Relaxed structures: Ti6PdSn

In Ti6PdSn, every Ti atom was replaced by V, Zr, Hf or Ta. Each began in the structure of Ti6PdSn, and the atoms and the lattice relaxed within its symmetry.

Ti6PdSn (P3), relaxed in HSE06:
{"group": "P3", "cell": {"a": 7.265, "c": 8.865}, "sites": [["Pd", "1a", 0, 0, 0.004], ["Pd", "1c", "2/3", "1/3", 0.335], ["Pd", "1c", "2/3", "1/3", 0.837], ["Sn", "1a", 0, 0, 0.506], ["Sn", "1b", "1/3", "2/3", 0.1678], ["Sn", "1b", "1/3", "2/3", 0.6675], ["Ti", "3d", 0.0681, 0.4139, 0.4143], ["Ti", "3d", 0.0727, 0.6679, 0.9197], ["Ti", "3d", 0.2503, 0.2452, 0.249], ["Ti", "3d", 0.2567, 0.0096, 0.7625], ["Ti", "3d", 0.4212, 0.0933, 0.0828], ["Ti", "3d", 0.428, 0.3324, 0.5881]]}

V6PdSn (P3), relaxed in PBEsol:
{"group": "P3", "cell": {"a": 6.844, "c": 8.309}, "sites": [["Pd", "1a", 0, 0, 0.9985], ["Pd", "1c", "2/3", "1/3", 0.3353], ["Pd", "1c", "2/3", "1/3", 0.8384], ["Sn", "1a", 0, 0, 0.499], ["Sn", "1b", "1/3", "2/3", 0.1727], ["Sn", "1b", "1/3", "2/3", 0.6709], ["V", "3d", 0.0702, 0.4132, 0.4219], ["V", "3d", 0.0734, 0.6635, 0.9236], ["V", "3d", 0.2531, 0.0054, 0.7524], ["V", "3d", 0.2549, 0.244, 0.2423], ["V", "3d", 0.416, 0.0879, 0.0874], ["V", "3d", 0.4196, 0.3307, 0.5895]]}

V6PdSn (P3), relaxed in HSE06:
{"group": "P3", "cell": {"a": 6.847, "c": 8.355}, "sites": [["Pd", "1a", 0, 0, 0.9954], ["Pd", "1c", "2/3", "1/3", 0.3348], ["Pd", "1c", "2/3", "1/3", 0.8368], ["Sn", "1a", 0, 0, 0.4933], ["Sn", "1b", "1/3", "2/3", 0.1765], ["Sn", "1b", "1/3", "2/3", 0.6761], ["V", "3d", 0.0023, 0.2447, 0.7466], ["V", "3d", 0.0717, 0.6623, 0.9279], ["V", "3d", 0.0748, 0.4141, 0.4272], ["V", "3d", 0.253, 0.2416, 0.2395], ["V", "3d", 0.4144, 0.3296, 0.5895], ["V", "3d", 0.4166, 0.0863, 0.0871]]}

Zr6PdSn (P3), relaxed in PBEsol:
{"group": "P3", "cell": {"a": 7.758, "c": 9.484}, "sites": [["Pd", "1a", 0, 0, 0.004], ["Pd", "1c", "2/3", "1/3", 0.3334], ["Pd", "1c", "2/3", "1/3", 0.8369], ["Sn", "1a", 0, 0, 0.5068], ["Sn", "1b", "1/3", "2/3", 0.1661], ["Sn", "1b", "1/3", "2/3", 0.6683], ["Zr", "3d", 0.0752, 0.6669, 0.9189], ["Zr", "3d", 0.0752, 0.4151, 0.4158], ["Zr", "3d", 0.2505, 0.2473, 0.2513], ["Zr", "3d", 0.2539, 0.0063, 0.7601], ["Zr", "3d", 0.4191, 0.0897, 0.0846], ["Zr", "3d", 0.4255, 0.3331, 0.5863]]}

Zr6PdSn (P3), relaxed in HSE06:
{"group": "P3", "cell": {"a": 7.844, "c": 9.573}, "sites": [["Pd", "1a", 0, 0, 0.0036], ["Pd", "1c", "2/3", "1/3", 0.334], ["Pd", "1c", "2/3", "1/3", 0.8371], ["Sn", "1a", 0, 0, 0.5058], ["Sn", "1b", "1/3", "2/3", 0.1667], ["Sn", "1b", "1/3", "2/3", 0.6681], ["Zr", "3d", 0.0757, 0.4159, 0.416], ["Zr", "3d", 0.0758, 0.6675, 0.9188], ["Zr", "3d", 0.2516, 0.247, 0.251], ["Zr", "3d", 0.2539, 0.0059, 0.76], ["Zr", "3d", 0.4196, 0.0899, 0.0849], ["Zr", "3d", 0.4256, 0.3326, 0.5863]]}

Hf6PdSn (P3), relaxed in PBEsol:
{"group": "P3", "cell": {"a": 7.693, "c": 9.392}, "sites": [["Hf", "3d", 0.0714, 0.4134, 0.4139], ["Hf", "3d", 0.0721, 0.668, 0.9192], ["Hf", "3d", 0.2492, 0.2479, 0.2519], ["Hf", "3d", 0.2557, 0.0078, 0.7621], ["Hf", "3d", 0.421, 0.091, 0.0838], ["Hf", "3d", 0.4276, 0.3331, 0.5865], ["Pd", "1a", 0, 0, 0.0041], ["Pd", "1c", "2/3", "1/3", 0.3331], ["Pd", "1c", "2/3", "1/3", 0.8363], ["Sn", "1a", 0, 0, 0.5079], ["Sn", "1b", "1/3", "2/3", 0.1651], ["Sn", "1b", "1/3", "2/3", 0.668]]}

Hf6PdSn (P3), relaxed in HSE06:
{"group": "P3", "cell": {"a": 7.809, "c": 9.526}, "sites": [["Hf", "3d", 0.0703, 0.4142, 0.4139], ["Hf", "3d", 0.0731, 0.6684, 0.9195], ["Hf", "3d", 0.2488, 0.2463, 0.2511], ["Hf", "3d", 0.2554, 0.0082, 0.7625], ["Hf", "3d", 0.4218, 0.0921, 0.0831], ["Hf", "3d", 0.4278, 0.3329, 0.5872], ["Pd", "1a", 0, 0, 0.0036], ["Pd", "1c", "2/3", "1/3", 0.3339], ["Pd", "1c", "2/3", "1/3", 0.836], ["Sn", "1a", 0, 0, 0.5072], ["Sn", "1b", "1/3", "2/3", 0.1662], ["Sn", "1b", "1/3", "2/3", 0.6675]]}

Ta6PdSn (P3), relaxed in PBEsol:
{"group": "P3", "cell": {"a": 7.37, "c": 8.956}, "sites": [["Pd", "1a", 0, 0, 0.0014], ["Pd", "1c", "2/3", "1/3", 0.335], ["Pd", "1c", "2/3", "1/3", 0.839], ["Sn", "1a", 0, 0, 0.5001], ["Sn", "1b", "1/3", "2/3", 0.1724], ["Sn", "1b", "1/3", "2/3", 0.6676], ["Ta", "3d", 0.0013, 0.2498, 0.7516], ["Ta", "3d", 0.0743, 0.4109, 0.4204], ["Ta", "3d", 0.0802, 0.6662, 0.9224], ["Ta", "3d", 0.2532, 0.2505, 0.2458], ["Ta", "3d", 0.4177, 0.0847, 0.0871], ["Ta", "3d", 0.4177, 0.3318, 0.5896]]}

Ta6PdSn (P3), relaxed in HSE06:
{"group": "P3", "cell": {"a": 7.411, "c": 9.026}, "sites": [["Pd", "1a", 0, 0, 0.9989], ["Pd", "1c", "2/3", "1/3", 0.3356], ["Pd", "1c", "2/3", "1/3", 0.8397], ["Sn", "1a", 0, 0, 0.4955], ["Sn", "1b", "1/3", "2/3", 0.1755], ["Sn", "1b", "1/3", "2/3", 0.6703], ["Ta", "3d", 0.0055, 0.248, 0.7472], ["Ta", "3d", 0.0778, 0.4126, 0.4235], ["Ta", "3d", 0.0831, 0.667, 0.9253], ["Ta", "3d", 0.2536, 0.2517, 0.2427], ["Ta", "3d", 0.4132, 0.3307, 0.5898], ["Ta", "3d", 0.4166, 0.0812, 0.0885]]}

Hf6PdSn (P3), held on the lattice of Ti6PdSn, relaxed in r2SCAN:
{"group": "P3", "cell": {"a": 7.269, "c": 8.867}, "sites": [["Hf", "3d", 0.076, 0.6673, 0.9187], ["Hf", "3d", 0.0765, 0.4155, 0.4162], ["Hf", "3d", 0.2504, 0.2478, 0.2522], ["Hf", "3d", 0.2539, 0.0057, 0.7596], ["Hf", "3d", 0.4186, 0.0891, 0.0845], ["Hf", "3d", 0.4245, 0.3333, 0.5858], ["Pd", "1a", 0, 0, 0.0044], ["Pd", "1c", "2/3", "1/3", 0.3334], ["Pd", "1c", "2/3", "1/3", 0.8367], ["Sn", "1a", 0, 0, 0.507], ["Sn", "1b", "1/3", "2/3", 0.1659], ["Sn", "1b", "1/3", "2/3", 0.6684]]}

Hf6PdSn (P3), held on the lattice of Ti6PdSn, relaxed in PBEsol:
{"group": "P3", "cell": {"a": 7.198, "c": 8.781}, "sites": [["Hf", "3d", 0.0757, 0.6671, 0.9187], ["Hf", "3d", 0.0768, 0.4153, 0.4162], ["Hf", "3d", 0.25, 0.2477, 0.2522], ["Hf", "3d", 0.2539, 0.0056, 0.7594], ["Hf", "3d", 0.4186, 0.0888, 0.0846], ["Hf", "3d", 0.4243, 0.3332, 0.5857], ["Pd", "1a", 0, 0, 0.0044], ["Pd", "1c", "2/3", "1/3", 0.3333], ["Pd", "1c", "2/3", "1/3", 0.8366], ["Sn", "1a", 0, 0, 0.5073], ["Sn", "1b", "1/3", "2/3", 0.1658], ["Sn", "1b", "1/3", "2/3", 0.6685]]}

Hf6PdSn (P3), held on the lattice of Ti6PdSn, relaxed in HSE06:
{"group": "P3", "cell": {"a": 7.265, "c": 8.865}, "sites": [["Hf", "3d", 0.0761, 0.6675, 0.9186], ["Hf", "3d", 0.0766, 0.4158, 0.4162], ["Hf", "3d", 0.2507, 0.2477, 0.2522], ["Hf", "3d", 0.2539, 0.0057, 0.7596], ["Hf", "3d", 0.4186, 0.0892, 0.0846], ["Hf", "3d", 0.4247, 0.3333, 0.5857], ["Pd", "1a", 0, 0, 0.0043], ["Pd", "1c", "2/3", "1/3", 0.3335], ["Pd", "1c", "2/3", "1/3", 0.8368], ["Sn", "1a", 0, 0, 0.5068], ["Sn", "1b", "1/3", "2/3", 0.166], ["Sn", "1b", "1/3", "2/3", 0.6684]]}
